Trigonal ZrPt2O6 from first principles

ZrPt2O6 was built from HfPt2O6 (P-31m) by replacing Hf by Zr.

The geometry is from r2SCAN (VASP, 520 eV cutoff) under symmetry constraints. Single-point runs followed with the hybrid HSE06 (VASP). Values from PBEsol (VASP) follow a separate relaxation.

Computing times, on virtual CPUs of a shared Intel Xeon server
Method | k-points | One run
r2SCAN (VASP) | 6×6×6 | not given
PBEsol (VASP) | 6×6×6 | not given
SCAN (VASP) | 6×6×6 | not given
TASK (GPAW) | 6×6×6 | 3 min on 4 CPUs
B3LYP (VASP) | 4×4×4 | not given
HSE06 (VASP) | 4×4×4 | not given
One run is the wall time to compute the 9-atom cell from scratch, at fixed geometry with those k-points, plus any analysis of its bands, orbitals and charges, which differs between methods.

Spin-orbit coupling is left out of the properties listed below, though the crystal holds Pt. For the thermal conductivity, force constants were fitted to randomly displaced supercells, with k-meshes of their own, for the phonons' Boltzmann equation with three-phonon, four-phonon and isotope scattering. The crystal is perfect, ordered and at its 0 K volume, and conduction and scattering by electrons are left out. With r2SCAN or PBEsol, half of about 90 measured crystals came within a fifth and nine in ten within a factor of 2, not counting the softest and most anharmonic, for which no value is given. Where no program gave Born charges under r2SCAN, PBEsol's were used, which in eleven tests changed a value by up to 4%. A learned potential lacks long-range dipole forces, and is typically 10 to 25% from DFT.

Method | Band gap (eV) | Formation energy (eV/atom) | Volume per atom (Å³) | Mean lattice thermal conductivity at 300 K (W/(m K))
r2SCAN | 1.85 | −1.625 | 11.56 | 28.1
HSE06 | 3.12 | n/a | n/a | n/a
PBEsol | 1.50 | −1.518 | 11.40 | 27.2

In r2SCAN the valence edge is mainly Pt d and O p; the conduction edge is mainly Pt d, Zr d and O p.

At 0 K, r2SCAN finds no imaginary vibration at the zone centre.

The crystal is trigonal (P-31m). Its primitive cell in fractional coordinates:
a, b, c = 5.211, 5.211, 4.426 Å; α, β, γ = 90°, 90°, 120°
O 0.3402 0 0.2371
O 0.6598 0 0.7629
O 0 0.3402 0.2371
O 0 0.6598 0.7629
O 0.6598 0.6598 0.2371
O 0.3402 0.3402 0.7629
Zr 0 0 0.5
Pt 0.3333 0.6667 0
Pt 0.6667 0.3333 0